Crystal record: Ti5Al3 (Cmmm)

The starting structure is a calculated one from the Alexandria database (agm003290575).

How was it computed?
Structure relaxed by r2SCAN in our DFT code. Also run on that structure: the hybrid HISS+SOC (our DFT code). Relaxed separately: the hybrid HSE06 (our DFT code) and PBEsol (our DFT code).

Computing times, on virtual CPUs of a shared AMD EPYC server
Method | k-points | One run
r2SCAN (our DFT code) | 6×6×9 | 45 s on 1 CPU
r2SCAN (VASP) | 6×6×9 | not given
PBEsol (our DFT code) | 6×6×9 | 30 s on 1 CPU
rSCAN (VASP) | 6×6×9 | not given
TM (VASP) | 6×6×9 | not given
HISS+SOC (our DFT code) | 5×5×7 | 4.5 min on 8 CPUs
HSE06 (our DFT code) | 5×5×7 | 61 s on 2 CPUs
One run is the wall time to compute the 8-atom cell from scratch, at fixed geometry with those k-points, plus any analysis of its bands, orbitals and charges, which differs between methods.

HSE06 tends to make a metal's bands too wide and its moments too large, so a GGA is often nearer to measurement. HISS+SOC tends to make a metal's bands too wide and its moments too large, so a GGA is often nearer to measurement. HISS is a doubly range-separated hybrid on PBE, with exact exchange only at middle range. The density of states is a broadened average over interpolated bands, and can be 20% or more from the value at the Fermi level itself.

What does the calculation predict?
Property | Method and value
Formation energy (eV/atom) | r2SCAN gives −0.338, HSE06 gives −0.322, PBEsol gives −0.318
Volume per atom (Å³) | r2SCAN gives 16.33, HSE06 gives 16.30, PBEsol gives 15.97
Bulk modulus (GPa) | PBEsol gives 118
Density of states at E_F (states/eV per atom) | r2SCAN gives 0.78, HSE06 gives 0.58, PBEsol gives 0.86, HISS+SOC gives 0.61
Shear modulus (GPa) | PBEsol gives 67
Debye temperature from elasticity (K) | PBEsol gives 529

It has no band gap in r2SCAN, and the states at the Fermi level are mainly Ti d. It has none in HISS+SOC or HSE06 either. The force field EAM disagrees on the shear modulus, giving 23 GPa. The machine-learned potential PET-OMAD-S disagrees on the shear modulus, giving 47 GPa.

What is known of its stability?
At 0 K, PBEsol finds no imaginary vibration at the zone centre.

Where are the atoms?
data_Ti5Al3
_symmetry_space_group_name_H-M 'Cmmm'
_symmetry_Int_Tables_number 65
_cell_length_a 7.825
_cell_length_b 8.304
_cell_length_c 4.021
_cell_angle_alpha 90
_cell_angle_beta 90
_cell_angle_gamma 90
loop_
_atom_site_label
_atom_site_fract_x
_atom_site_fract_y
_atom_site_fract_z
Al1 0 0.5 0
Al2 0.2574 0 0.5
Ti1 0 0 0
Ti2 0.25 0.25 0
Ti3 0 0.2344 0.5